Relaxed structures from a DFT study of interstitial Ta in PbTiO3 (P4mm)

They can include metastable forms and reference structures, such as a clean host or a free molecule. Learned potentials proposed many of the starting structures, and made any amorphous part.

A periodic cell (O69Pb23TaTi23, charge -1), relaxed in r2SCAN:
116
Lattice="-11.5269 3.8423 0 0 -11.5269 4.4826 -3.8423 7.6846 8.9651" pbc="T T T"
O -3.886 -1.954 1.649
O -9.594 -0.011 1.687
O -5.763 -0.008 1.669
O -2.06 -0.016 1.741
O -7.663 1.905 1.652
O -3.883 1.936 1.656
O -9.49 3.841 1.712
Ta -11.537 3.837 1.915
O -11.549 1.829 1.952
Ti -9.615 -1.906 2.112
Ti -5.77 -1.922 2.122
Ti -5.777 1.912 2.128
Ti -2.006 -1.973 2.252
Ti -9.558 1.887 2.263
Ti -1.986 1.942 2.264
O -9.666 -5.787 3.762
O -5.785 -5.776 3.865
O -1.891 -5.792 3.892
O -9.647 -1.947 3.881
O -5.752 -1.932 3.888
O -5.784 1.906 3.895
O -2.043 -1.987 4.023
O -9.504 1.853 4.036
O -2.026 1.969 4.035
O -9.518 5.802 3.99
Pb -7.662 -7.698 4.545
Pb -3.872 3.818 4.543
Pb -3.848 -7.698 4.587
Pb -7.675 -3.852 4.567
Pb -3.863 -3.863 4.606
Pb -11.535 -3.798 4.566
Pb -11.54 -0.012 4.624
Pb -7.678 -0.013 4.595
Pb -3.868 -0.018 4.62
Pb -7.706 3.818 4.593
Pb -11.543 3.834 4.847
O -5.783 -7.688 6.138
O -7.659 -5.747 6.106
O -9.579 -3.836 6.138
O -13.466 7.688 6.145
O -1.944 -7.686 6.155
O -3.86 -5.782 6.172
O -1.949 -3.87 6.202
O -5.771 -3.847 6.178
O -11.532 -1.932 6.151
O -7.678 -1.928 6.152
O -3.869 -1.947 6.209
O -9.596 -0.026 6.179
O -5.749 -0.003 6.19
O -11.538 1.877 6.236
O -7.671 1.887 6.198
O -3.872 1.953 6.188
O -9.578 3.838 6.238
O -5.796 3.831 6.151
O -11.536 5.791 6.228
O -7.693 5.771 6.169
O -13.505 3.842 6.257
O -11.527 -5.683 6.398
Ti -5.794 5.743 6.526
Ti -5.78 -5.783 6.609
Ti -1.928 -5.801 6.625
Ti -1.954 -1.952 6.638
Ti -9.606 -1.944 6.607
Ti -5.786 -1.927 6.633
Ti -9.582 1.89 6.622
Ti -5.771 1.924 6.638
Ti -13.49 5.796 6.621
Ti -9.59 5.794 6.628
Ti -9.545 -5.731 6.702
O -5.7 5.819 8.29
O -13.516 9.65 8.274
O -5.819 -5.802 8.373
O -13.433 -1.98 8.389
O -9.618 -1.953 8.371
O -5.802 -1.914 8.396
O -13.46 1.904 8.4
O -9.582 1.899 8.387
O -5.749 1.958 8.404
O -13.508 5.842 8.388
O -9.59 5.8 8.39
Pb -3.856 -3.85 8.947
Pb -7.704 -3.839 9.026
Pb -11.519 0.002 8.999
Pb -7.718 0.025 9.038
Pb -3.842 0.025 8.999
Pb -11.503 3.878 9.039
Pb -7.716 7.688 9.044
Pb -11.52 -3.851 9.067
Pb -7.697 3.846 9.062
Pb -3.848 3.818 9.074
Pb -11.536 7.694 9.066
O -3.856 -5.781 10.529
O -5.792 -3.843 10.53
O -3.848 -1.884 10.496
O -13.425 -0.002 10.51
O -11.525 -1.945 10.607
O -7.706 -1.896 10.613
O -9.637 -0.002 10.614
O -5.776 0.017 10.595
O -11.522 1.93 10.573
O -7.704 1.907 10.629
O -3.85 1.92 10.629
O -9.627 3.834 10.614
O -13.44 3.861 10.57
O -11.526 5.76 10.619
O -9.591 -3.832 10.653
O -5.807 3.821 10.654
Ti -13.44 -1.94 10.991
Ti -5.795 -1.882 10.973
Ti -13.43 1.958 10.958
Ti -9.614 -1.915 11.08
Ti -9.609 1.916 11.068
Ti -5.768 1.925 11.087
Pb -3.847 -3.816 12.565
O -5.706 -1.955 12.741
O -9.612 -1.915 12.844

A periodic cell (O69Pb23TaTi23, charge +5), relaxed in r2SCAN:
116
Lattice="-11.5269 3.8423 0 0 -11.5269 4.4826 -3.8423 7.6846 8.9651" pbc="T T T"
O -5.785 -0.004 1.608
O -7.704 1.903 1.61
O -3.868 1.92 1.642
O -9.58 3.796 1.579
O -3.827 -1.909 1.689
O -9.607 -0.026 1.663
O -1.906 0.016 1.666
O -11.517 1.923 1.652
Ti -9.645 -1.92 2.079
Ti -5.725 -1.882 2.064
Ti -1.89 -1.921 2.107
Ti -9.606 1.862 2.086
Ti -5.803 1.894 2.076
Ti -1.987 1.937 2.107
Pb -7.649 -3.686 3.765
O -9.57 -1.97 3.848
O -5.817 -1.845 3.829
O -5.814 1.865 3.837
O -9.554 5.628 3.763
O -1.873 -5.8 3.888
O -1.872 -1.945 3.876
O -9.562 1.906 3.851
O -1.987 1.952 3.871
O -5.691 -5.801 4.021
O -9.724 -5.735 3.998
Pb -7.716 -7.865 4.382
Pb -3.719 -7.796 4.449
Pb -3.671 -3.753 4.435
Pb -11.609 -3.718 4.461
Pb -7.684 0.106 4.505
Pb -3.793 0.069 4.51
Pb -11.47 0.031 4.577
Pb -11.533 3.814 4.602
Pb -3.809 3.802 4.581
Pb -7.715 3.862 4.556
O -5.864 -3.74 5.834
O -7.729 -5.617 5.858
O -1.952 -7.67 6.127
O -11.571 -5.69 6.147
O -1.855 -3.86 6.134
O -3.791 -1.962 6.076
O -5.777 0.032 6.148
O -7.683 1.937 6.14
O -3.86 1.934 6.138
O -13.478 7.67 6.138
O -5.801 -7.696 6.153
Ti -5.611 -5.879 6.151
O -3.798 -5.708 6.173
O -11.468 -1.99 6.187
O -9.54 -0.017 6.205
O -11.487 1.916 6.174
O -13.453 3.832 6.162
O -9.587 3.841 6.189
O -5.79 3.876 6.16
O -11.533 5.751 6.208
O -7.712 5.786 6.225
O -9.641 7.672 6.295
Ta -9.702 -5.846 6.42
O -9.382 -3.833 6.409
O -7.639 -2.082 6.454
Ti -5.632 -1.79 6.536
Ti -1.867 -5.764 6.627
Ti -1.883 -1.938 6.608
Ti -5.784 1.961 6.62
Ti -13.463 5.731 6.637
Ti -9.628 -1.85 6.736
Ti -9.579 1.92 6.657
Ti -9.662 5.697 6.723
Ti -5.77 5.734 6.691
Ti -7.414 -4 6.823
O -6.202 -5.251 7.817
O -5.619 -1.978 8.288
O -13.394 -1.937 8.386
O -13.476 1.894 8.364
O -9.58 1.913 8.414
O -5.793 1.94 8.378
O -13.47 5.725 8.399
O -13.484 9.585 8.362
O -9.713 -1.816 8.49
O -9.65 5.677 8.481
O -5.734 5.744 8.45
Pb -3.959 7.566 8.942
Pb -3.896 -3.822 9.009
Pb -3.829 -0.033 9.05
Pb -3.864 3.798 9.031
Pb -11.555 7.633 9.004
Pb -11.573 -3.842 9.095
Pb -11.568 0.019 9.102
Pb -7.697 0.002 9.076
Pb -11.548 3.776 9.066
Pb -7.693 3.8 9.089
Pb -7.691 7.667 9.055
Pb -7.791 -3.793 9.486
O -3.9 -5.751 10.646
O -3.858 1.899 10.637
O -5.811 -3.85 10.695
O -3.859 -1.964 10.656
O -11.564 -1.917 10.7
O -7.707 -1.901 10.748
O -13.472 -0.002 10.705
O -9.63 0.014 10.72
O -5.761 -0.021 10.659
O -7.692 1.899 10.683
O -13.464 3.795 10.697
O -5.768 3.829 10.67
O -11.541 5.689 10.66
O -11.536 1.938 10.835
O -9.62 3.808 10.769
Ti -13.503 -1.932 11.082
Ti -9.679 -1.883 11.142
Ti -5.731 -1.896 11.127
Ti -5.758 1.921 11.084
Ti -13.498 1.88 11.186
Ti -9.572 1.89 11.187
O -9.675 -1.87 12.902
O -5.739 -1.863 12.891

A periodic cell (O69Pb23TaTi23, atomic moments summing to 2.5 μB), relaxed in r2SCAN:
116
Lattice="-11.5269 3.8423 0 0 -11.5269 4.4826 -3.8423 7.6846 8.9651" pbc="T T T"
O -7.657 1.917 1.641
O -3.865 -1.928 1.664
O -9.592 -0.022 1.656
O -5.757 -0.002 1.651
O -1.981 0 1.738
O -11.526 1.863 1.74
O -3.867 1.939 1.651
O -9.546 3.841 1.708
Ta -11.526 3.846 1.893
Ti -9.606 -1.913 2.088
Ti -5.762 -1.912 2.117
Ti -5.767 1.92 2.114
Ti -9.517 1.84 2.229
Ti -2.004 2.007 2.229
Ti -2.005 -2.002 2.255
O -9.639 -5.785 3.722
O -5.782 -5.776 3.85
O -1.898 -5.774 3.871
O -9.614 -1.939 3.854
O -5.76 -1.925 3.882
O -5.775 1.913 3.879
O -1.999 -1.989 4.025
O -9.523 1.851 4
O -1.989 1.986 3.998
O -9.544 5.826 4.004
Pb -7.662 -7.678 4.534
Pb -11.521 -3.815 4.527
Pb -3.865 3.833 4.535
Pb -3.849 -7.667 4.56
Pb -3.856 -3.857 4.597
Pb -7.669 -3.839 4.556
Pb -11.528 -0.011 4.606
Pb -7.667 -0.015 4.578
Pb -3.858 -0.005 4.613
Pb -7.692 3.814 4.576
Pb -11.53 3.842 4.835
O -5.769 -7.681 6.123
O -1.922 -7.657 6.132
O -7.662 -5.754 6.121
O -9.595 -3.816 6.131
O -11.523 -1.906 6.137
O -7.674 -1.922 6.144
O -5.79 3.833 6.132
O -7.681 5.776 6.145
O -13.454 7.695 6.132
O -3.849 -5.77 6.159
O -11.527 -5.703 6.185
O -1.941 -3.857 6.189
O -5.769 -3.844 6.164
O -3.859 -1.939 6.195
O -9.582 -0.013 6.169
O -5.742 0.001 6.173
O -11.522 1.877 6.242
O -7.666 1.897 6.172
O -3.86 1.956 6.173
O -9.561 3.842 6.231
O -13.494 3.851 6.242
O -11.522 5.808 6.23
Ti -5.786 5.747 6.507
Ti -5.772 -5.78 6.604
Ti -1.914 -5.776 6.61
Ti -9.601 -1.927 6.599
Ti -5.777 -1.926 6.617
Ti -1.942 -1.942 6.626
Ti -9.573 1.897 6.621
Ti -5.764 1.923 6.618
Ti -13.473 5.803 6.612
Ti -9.575 5.801 6.607
Ti -9.526 -5.684 6.715
O -5.706 5.819 8.267
O -13.494 9.662 8.252
O -5.801 -5.797 8.367
O -13.424 -1.962 8.373
O -9.608 -1.94 8.36
O -5.793 -1.914 8.378
O -13.455 1.909 8.386
O -9.551 1.908 8.382
O -5.76 1.953 8.378
O -13.478 5.837 8.371
O -9.561 5.815 8.371
Pb -3.847 -3.84 8.93
Pb -7.686 -3.824 9.016
Pb -11.501 0.007 8.982
Pb -7.701 0.03 9.02
Pb -3.834 0.033 8.982
Pb -7.688 3.849 9.047
Pb -3.843 3.846 9.029
Pb -11.483 3.886 9.012
Pb -11.511 7.683 9.033
Pb -7.702 7.69 9.036
Pb -11.504 -3.844 9.053
O -3.845 -5.772 10.527
O -5.778 -3.836 10.526
O -3.838 -1.884 10.489
O -13.417 0.004 10.496
O -11.504 1.938 10.548
O -13.424 3.864 10.541
O -9.576 -3.82 10.65
O -11.509 -1.935 10.598
O -7.693 -1.893 10.603
O -9.619 0.005 10.608
O -5.768 0.019 10.579
O -7.688 1.915 10.621
O -3.839 1.911 10.611
O -9.606 3.845 10.603
O -5.772 3.82 10.636
O -11.514 5.762 10.597
Ti -13.409 1.963 10.922
Ti -13.421 -1.931 10.972
Ti -5.783 -1.875 10.964
Ti -9.599 -1.905 11.071
Ti -9.594 1.928 11.051
Ti -5.753 1.929 11.071
Pb -3.833 -3.807 12.527
O -5.702 -1.942 12.727
O -9.597 -1.905 12.834

A periodic cell (O69Pb23TaTi23, charge +2, atomic moments summing to 0.8 μB), relaxed in r2SCAN:
116
Lattice="-11.5269 3.8423 0 0 -11.5269 4.4826 -3.8423 7.6846 8.9651" pbc="T T T"
O -3.84 -1.928 1.64
O -1.935 -0.008 1.636
O -9.621 3.802 1.61
O -9.614 -0.009 1.672
O -5.772 0.01 1.656
O -11.54 1.908 1.659
O -7.692 1.913 1.652
O -3.859 1.914 1.671
Ti -5.725 -1.88 2.046
Ti -9.642 -1.894 2.1
Ti -1.918 -1.92 2.108
Ti -9.608 1.893 2.1
Ti -5.782 1.934 2.128
Ti -1.964 1.931 2.098
Pb -7.63 -3.78 3.639
O -5.798 -1.961 3.818
O -9.693 5.702 3.837
O -1.928 -5.761 3.886
O -5.789 -5.723 3.859
O -9.567 -1.938 3.866
O -1.937 -1.92 3.872
O -9.58 1.928 3.86
O -5.807 1.941 3.892
O -1.916 1.926 3.859
O -9.569 -5.732 4.001
Pb -7.608 -7.79 4.493
Pb -11.64 -3.725 4.493
Pb -3.839 -7.667 4.569
Pb -3.795 -3.809 4.563
Pb -3.814 0.03 4.574
Pb -11.538 0.056 4.576
Pb -7.679 0.066 4.567
Pb -11.565 3.835 4.606
Pb -7.69 3.815 4.612
Pb -3.841 3.836 4.59
O -5.765 -7.703 6.13
O -1.921 -7.678 6.141
O -11.576 -5.776 6.081
O -3.818 -5.769 6.133
O -11.558 -1.894 6.112
O -3.813 -1.877 6.126
O -9.631 0.049 6.143
O -5.739 0.042 6.142
O -9.629 -3.808 6.24
O -1.931 -3.822 6.161
O -11.538 1.945 6.175
O -7.694 1.934 6.179
O -3.835 1.945 6.192
O -9.616 3.849 6.204
O -5.772 3.838 6.19
O -13.447 3.865 6.175
O -11.534 5.767 6.205
O -7.702 5.761 6.229
O -13.435 7.681 6.188
O -7.665 -5.764 6.251
O -5.701 -3.821 6.291
O -7.675 -1.837 6.306
Ta -9.678 -5.82 6.495
Ti -7.647 -3.784 6.498
Ti -5.694 -5.808 6.643
Ti -1.927 -5.744 6.616
Ti -1.931 -1.915 6.632
Ti -9.665 -1.838 6.638
Ti -5.76 1.91 6.64
Ti -5.753 5.715 6.642
Ti -5.698 -1.849 6.664
Ti -9.616 1.924 6.651
Ti -9.656 5.728 6.686
Ti -13.466 5.76 6.663
O -5.69 -5.817 8.403
O -13.448 -1.912 8.383
O -9.697 -1.847 8.401
O -5.686 -1.848 8.435
O -13.48 1.92 8.395
O -9.631 1.899 8.416
O -5.77 1.89 8.404
O -13.462 5.743 8.428
O -9.647 5.737 8.446
O -5.744 5.737 8.405
O -13.439 9.576 8.41
Pb -11.565 3.797 9.007
Pb -7.685 3.822 9.042
Pb -3.867 3.82 9.049
Pb -3.949 7.593 8.981
Pb -11.543 7.666 9.04
Pb -3.855 -3.857 9.085
Pb -11.575 -3.841 9.086
Pb -11.558 -0.01 9.066
Pb -7.675 -0.026 9.052
Pb -3.837 -0.024 9.079
Pb -7.691 7.709 9.053
Pb -7.693 -3.859 9.375
O -7.687 1.908 10.631
O -9.638 3.829 10.639
O -5.784 3.834 10.638
O -11.541 5.731 10.649
O -3.845 -5.772 10.694
O -9.623 -3.85 10.697
O -5.764 -3.849 10.7
O -11.546 -1.91 10.672
O -7.698 -1.926 10.685
O -3.842 -1.928 10.725
O -13.466 -0.005 10.717
O -9.622 -0.012 10.665
O -5.766 -0.004 10.681
O -11.553 1.929 10.706
O -3.859 1.914 10.664
O -13.439 3.813 10.716
Ti -13.463 -1.94 11.134
Ti -9.649 -1.908 11.107
Ti -5.753 -1.891 11.131
Ti -9.576 1.886 11.058
Ti -5.775 1.934 11.084
Ti -13.484 1.876 11.181
O -9.666 -1.895 12.869
O -5.779 -1.894 12.888

A periodic cell (O69Pb23TaTi23, charge +4, atomic moments summing to 0.9 μB), relaxed in r2SCAN:
116
Lattice="-11.5269 3.8423 0 0 -11.5269 4.4826 -3.8423 7.6846 8.9651" pbc="T T T"
O -5.787 0.002 1.6
O -11.522 1.909 1.644
O -7.71 1.901 1.616
O -3.863 1.911 1.65
O -9.6 3.787 1.581
O -3.828 -1.912 1.668
O -9.609 -0.03 1.657
O -1.905 0.007 1.656
Ti -5.729 -1.881 2.031
Ti -9.645 -1.926 2.067
Ti -1.893 -1.925 2.102
Ti -9.61 1.863 2.086
Ti -5.803 1.92 2.077
Ti -1.98 1.935 2.1
Pb -7.633 -3.65 3.822
O -9.562 -1.973 3.838
O -5.818 -1.861 3.801
O -5.812 1.889 3.84
O -9.577 5.63 3.785
O -1.871 -5.801 3.887
O -1.877 -1.935 3.868
O -9.571 1.907 3.85
O -1.972 1.947 3.865
O -5.704 -5.795 3.976
O -9.709 -5.747 3.986
Pb -7.691 -7.826 4.411
Pb -3.763 -7.746 4.496
Pb -3.695 -3.771 4.451
Pb -11.605 -3.728 4.476
Pb -7.683 0.092 4.512
Pb -3.796 0.058 4.508
Pb -11.472 0.015 4.584
Pb -11.53 3.811 4.595
Pb -3.814 3.807 4.57
Pb -7.709 3.865 4.559
O -7.732 -5.691 5.892
O -5.794 -3.742 5.855
O -5.79 -7.698 6.129
O -1.937 -7.677 6.132
O -11.57 -5.711 6.133
O -3.788 -5.721 6.147
O -1.857 -3.853 6.134
O -3.789 -1.941 6.072
O -5.773 0.032 6.128
O -7.684 1.937 6.136
O -3.856 1.935 6.128
O -5.788 3.873 6.147
O -13.476 7.671 6.131
Ti -5.655 -5.82 6.219
O -11.466 -1.981 6.175
O -9.54 -0.022 6.19
O -11.49 1.915 6.169
O -13.448 3.838 6.154
O -9.594 3.838 6.195
O -11.534 5.755 6.204
O -7.717 5.779 6.242
O -7.631 -2.068 6.342
O -9.646 7.671 6.303
Ta -9.694 -5.843 6.435
O -9.411 -3.851 6.366
Ti -5.651 -1.808 6.525
Ti -1.882 -5.763 6.619
Ti -1.891 -1.937 6.602
Ti -9.583 1.91 6.649
Ti -5.78 1.952 6.604
Ti -13.464 5.732 6.631
Ti -9.599 -1.879 6.712
Ti -9.664 5.695 6.724
Ti -5.771 5.732 6.683
Ti -7.39 -4.039 6.856
O -6.135 -5.314 7.928
O -5.655 -1.981 8.287
O -13.404 -1.935 8.38
O -13.479 1.894 8.357
O -9.582 1.899 8.406
O -5.79 1.929 8.361
O -13.475 5.724 8.393
O -5.73 5.73 8.441
O -13.489 9.575 8.355
O -9.682 -1.833 8.467
O -9.655 5.681 8.482
Pb -3.948 7.57 8.946
Pb -3.912 -3.829 9.011
Pb -3.84 -0.045 9.045
Pb -3.865 3.797 9.027
Pb -11.557 7.65 9.004
Pb -11.573 -3.844 9.09
Pb -11.569 0.008 9.087
Pb -7.697 -0.007 9.071
Pb -11.555 3.771 9.063
Pb -7.69 3.795 9.078
Pb -7.689 7.683 9.055
Pb -7.793 -3.793 9.498
O -3.899 -5.753 10.637
O -3.859 1.895 10.63
O -11.545 5.689 10.648
O -5.809 -3.848 10.713
O -3.862 -1.962 10.656
O -11.563 -1.921 10.685
O -13.473 -0.005 10.695
O -9.631 0.006 10.701
O -5.761 -0.022 10.653
O -7.689 1.893 10.668
O -13.467 3.794 10.683
O -9.621 3.811 10.731
O -5.772 3.823 10.661
O -7.708 -1.901 10.757
O -11.543 1.931 10.796
Ti -13.5 -1.93 11.078
Ti -9.679 -1.88 11.142
Ti -5.735 -1.893 11.141
Ti -5.761 1.917 11.084
Ti -13.493 1.879 11.176
Ti -9.583 1.897 11.159
O -9.681 -1.871 12.901
O -5.736 -1.866 12.9

A periodic cell (O36Pb12TaTi12, charge +5), relaxed in HSE06:
61
Lattice="7.6846 -3.8423 4.4826 3.8423 7.6846 -4.4826 -3.8423 7.6846 4.4826" pbc="T T T"
O 3.817 5.678 -2.838
Ti 5.759 5.718 -2.428
Pb 3.814 4.018 -0.657
O 1.983 5.73 -0.692
O 5.678 5.811 -0.702
O 1.893 9.551 -0.697
O 1.808 2.026 -0.458
Pb 7.718 3.919 -0.048
Pb -0.099 7.696 0.138
Pb 3.725 7.722 0.053
Pb 0.019 11.397 0.124
Pb 3.815 11.42 0.141
O 3.765 2.046 1.413
O 5.606 3.904 1.365
O 1.882 -0.059 1.527
O -0.076 2.027 1.555
O 9.626 3.834 1.594
O 7.66 5.711 1.577
O 5.699 -0.034 1.713
Ti 5.878 1.78 1.685
O 7.678 1.911 1.679
O -0.035 5.68 1.711
O 1.938 7.628 1.737
O 5.714 7.671 1.681
O 3.802 9.552 1.749
O 1.862 11.428 1.821
Ta 1.788 1.819 1.9
O 2.124 3.824 1.899
O -0.021 9.511 1.864
O 3.85 5.557 1.951
Ti 9.581 1.944 2.054
Ti 5.844 5.85 2.063
Ti 9.526 5.753 2.059
Ti 1.84 5.771 2.212
Ti 5.684 9.527 2.242
Ti 4.072 3.651 2.348
Ti 1.931 9.51 2.279
Ti -1.941 9.584 2.291
O 5.297 2.404 3.326
O 1.873 1.768 3.723
O 5.856 5.668 3.792
O 5.692 -1.884 3.898
O 1.789 5.808 3.936
O -1.893 5.597 3.967
O 1.963 9.493 4.035
O 5.715 9.496 3.968
Pb 0.006 7.479 4.418
Pb 7.517 0.029 4.45
Pb 3.764 0.099 4.502
Pb 3.984 7.449 4.521
Pb 7.546 11.356 4.454
Pb 3.752 3.829 5.057
O 5.673 0.018 6.092
O -0.032 5.713 6.162
O 5.764 7.597 6.223
O 3.785 1.909 6.256
O 1.869 3.795 6.323
O 5.696 3.789 6.294
O 3.81 5.735 6.266
Ti 5.753 1.817 6.727
Ti 1.834 5.758 6.66

A periodic cell (O36Pb12TaTi12, charge +4, net moment 1 μB), relaxed in HSE06:
61
Lattice="7.6846 -3.8423 4.4826 3.8423 7.6846 -4.4826 -3.8423 7.6846 4.4826" pbc="T T T"
O 3.813 5.676 -2.852
Ti 5.757 5.716 -2.459
O 1.971 5.727 -0.699
O 5.677 5.801 -0.73
O 1.893 9.556 -0.706
Pb 3.824 4.046 -0.595
O 1.828 2.015 -0.46
Pb 7.685 3.906 -0.032
Pb -0.108 7.681 0.14
Pb 3.739 7.71 0.066
Pb -0.003 11.396 0.12
Pb 3.82 11.428 0.139
O 5.677 3.904 1.395
O 1.86 -0.065 1.518
O -0.081 2.001 1.539
O 3.759 1.96 1.456
O 9.612 3.835 1.595
O 7.661 5.737 1.581
O 5.714 -0.042 1.679
O 7.683 1.898 1.657
O -0.033 5.697 1.707
O 1.925 7.63 1.719
O 5.716 7.676 1.675
O 3.808 9.551 1.73
Ti 5.838 1.826 1.757
O 2.062 3.816 1.838
O 3.85 5.599 1.834
O -0.027 9.517 1.834
O 1.868 11.435 1.781
Ta 1.796 1.825 1.904
Ti 9.566 1.938 2.045
Ti 5.819 5.832 2.059
Ti 9.522 5.753 2.052
Ti 1.88 5.755 2.19
Ti 1.922 9.514 2.244
Ti 5.685 9.524 2.245
Ti -1.921 5.669 2.25
Ti -1.937 9.592 2.29
Ti 4.077 3.623 2.403
O 5.399 2.301 3.435
O 1.857 1.77 3.727
O 5.812 5.648 3.79
O 5.681 -1.857 3.903
O 1.826 5.794 3.915
O -1.893 5.6 3.97
O 1.952 9.504 3.984
O 5.713 9.494 3.969
Pb 0.037 7.512 4.424
Pb 7.53 0.044 4.471
Pb 3.78 0.097 4.519
Pb 7.544 11.373 4.468
Pb 3.936 7.498 4.553
Pb 3.752 3.837 5.087
O 5.692 0.026 6.098
O -0.028 5.721 6.147
O 5.759 7.6 6.22
O 3.787 1.904 6.279
O 1.863 3.798 6.33
O 5.704 3.796 6.312
O 3.809 5.736 6.291
Ti 1.832 5.78 6.669

A periodic cell (O36Pb12TaTi12, charge +3, net moment 2 μB), relaxed in HSE06:
61
Lattice="7.6846 -3.8423 4.4826 3.8423 7.6846 -4.4826 -3.8423 7.6846 4.4826" pbc="T T T"
O 3.804 5.675 -2.878
Ti 5.749 5.718 -2.456
O 1.957 5.714 -0.699
O 5.675 5.771 -0.721
O 1.909 9.568 -0.705
O 1.897 2.004 -0.46
Pb 3.844 4.014 -0.522
Pb 7.692 3.856 -0.017
Pb 3.755 7.706 0.059
Pb 7.644 7.766 0.073
Pb -0.014 11.417 0.118
Pb 3.831 11.442 0.152
O 5.749 3.864 1.418
O 1.839 -0.069 1.543
O 3.799 1.894 1.538
O -0.066 1.958 1.533
O 5.735 -0.052 1.649
O 7.687 1.876 1.624
O 9.605 3.82 1.605
O 7.676 5.754 1.593
O -0.052 5.73 1.674
O 3.817 5.669 1.7
O 1.9 7.653 1.67
O 5.721 7.675 1.663
O 3.809 9.543 1.717
O 1.88 11.445 1.724
O 1.982 3.842 1.78
O -0.043 9.534 1.778
Ta 1.84 1.845 1.934
Ti 5.809 1.86 1.867
Ti 9.56 1.914 2.048
Ti 5.811 5.798 2.015
Ti 9.54 5.744 2.055
Ti 1.859 5.787 2.136
Ti -1.925 5.677 2.247
Ti 1.91 9.524 2.19
Ti 5.683 9.516 2.249
Ti -1.936 9.593 2.288
Ti 4.016 3.743 2.367
O 5.517 2.205 3.559
O 5.722 5.58 3.735
O 1.849 1.804 3.755
O 5.666 -1.825 3.93
O 1.839 5.799 3.861
O 1.922 9.514 3.924
O -1.885 5.612 3.968
O 5.7 9.471 3.971
Pb 7.552 0.046 4.503
Pb 0.066 7.539 4.455
Pb 7.567 11.397 4.498
Pb 7.55 3.841 4.591
Pb 3.886 7.53 4.586
Pb 3.748 3.82 5.091
O 5.717 0.024 6.111
O -0.031 5.737 6.159
O 5.749 7.591 6.201
O 3.792 1.883 6.309
O 5.709 3.804 6.312
O 3.807 5.734 6.335
O 1.838 3.801 6.371
Ti 1.837 5.785 6.698

A periodic cell (O36Pb12TaTi12, charge +2, net moment 1 μB), relaxed in HSE06:
61
Lattice="7.6846 -3.8423 4.4826 3.8423 7.6846 -4.4826 -3.8423 7.6846 4.4826" pbc="T T T"
O 3.796 5.689 -2.874
Ti 5.769 5.724 -2.481
Pb 3.804 3.979 -0.844
O 1.948 5.728 -0.692
O 5.672 5.715 -0.743
O 1.909 9.55 -0.673
O 1.945 1.941 -0.494
Pb 7.612 3.837 0.071
Pb -0.088 7.68 0.124
Pb 3.783 7.689 0.077
Pb 7.669 7.703 0.103
Pb -0.037 11.431 0.056
Pb 3.825 11.454 0.106
O 1.853 -0.076 1.549
O -0.094 1.873 1.562
O 7.691 1.875 1.629
O 9.563 3.822 1.595
O 7.66 5.776 1.638
O 5.741 -0.09 1.657
O 3.797 1.87 1.738
O 1.889 3.837 1.726
O 5.78 3.876 1.747
O -0.041 5.742 1.676
O 1.879 7.668 1.665
O 5.74 7.694 1.671
O -0.041 9.569 1.745
O 3.814 9.562 1.694
O 1.866 11.46 1.677
O 3.834 5.768 1.769
Ta 1.801 1.829 1.953
Ti 9.525 1.94 2.042
Ti 3.853 3.832 2.024
Ti 5.774 1.864 2.147
Ti 9.539 5.739 2.079
Ti 1.851 5.785 2.149
Ti 1.914 9.537 2.142
Ti 5.798 5.819 2.167
Ti 5.695 9.543 2.196
O 1.777 1.811 3.772
O 5.669 -1.897 3.89
O 5.808 1.826 3.923
O -1.898 5.661 3.908
O 1.826 5.782 3.882
O 5.812 5.783 3.896
O 5.711 9.539 3.928
O 1.885 9.573 3.871
Pb 7.509 0.115 4.465
Pb 0.105 7.572 4.488
Pb 7.54 11.403 4.48
Pb 3.841 7.597 4.622
Pb 3.817 3.8 4.925
O 5.738 -0.017 6.149
O -0.032 5.71 6.132
O 3.81 1.896 6.241
O 1.883 3.791 6.226
O 5.748 7.613 6.223
O 5.734 3.814 6.254
O 3.825 5.699 6.267
Ti 5.763 1.846 6.665
Ti 5.737 5.727 6.725
Ti 1.855 5.755 6.651

A periodic cell (O36Pb12TaTi12, charge +1), relaxed in HSE06:
61
Lattice="7.6846 -3.8423 4.4826 3.8423 7.6846 -4.4826 -3.8423 7.6846 4.4826" pbc="T T T"
O 3.792 5.75 -2.96
Ti 5.74 5.72 -2.483
Pb 3.816 3.875 -0.783
O 1.942 5.704 -0.715
O 5.676 5.71 -0.744
O 1.931 9.515 -0.669
O 1.974 1.979 -0.507
Pb 7.629 3.832 0.077
Pb -0.057 7.69 0.106
Pb 3.795 7.657 0.101
Pb 7.648 7.665 0.14
Pb 3.816 11.477 0.1
O 1.867 -0.07 1.556
O -0.08 1.853 1.577
O 7.657 1.877 1.631
O 9.544 3.811 1.582
O -0.027 9.552 1.617
O 1.918 11.473 1.578
O 5.75 -0.057 1.669
O -0.047 5.756 1.665
O 7.661 5.761 1.662
O 1.873 7.67 1.662
O 5.74 7.68 1.691
O 3.814 9.55 1.667
O 3.835 1.838 1.829
O 1.839 3.842 1.838
O 5.791 3.824 1.844
Ti 3.833 3.832 1.95
O 3.817 5.789 1.872
Ta 1.827 1.834 2.009
Ti 9.545 1.916 2.029
Ti 9.549 5.723 2.085
Ti 1.909 9.549 2.092
Ti 5.782 1.852 2.159
Ti 1.849 5.784 2.182
Ti 5.772 5.78 2.211
Ti 5.699 9.55 2.171
O 1.781 1.773 3.816
O 1.847 9.625 3.824
O 5.662 -1.899 3.884
O 5.813 1.81 3.906
O -1.87 5.703 3.896
O 1.807 5.802 3.925
O 5.784 5.763 3.945
O 5.681 9.572 3.901
Pb 7.528 0.079 4.508
Pb 0.075 7.554 4.495
Pb 7.638 7.606 4.528
Pb 7.559 11.416 4.472
Pb 3.842 7.613 4.594
Pb 3.828 3.826 4.881
O -0.031 5.739 6.13
O 5.695 7.639 6.083
O 5.749 -0.02 6.157
O 3.816 1.892 6.239
O 1.868 3.806 6.224
O 5.742 3.84 6.267
O 3.829 5.727 6.278
Ti 1.855 5.759 6.641
Ti 5.766 1.866 6.655
Ti 5.751 5.756 6.692
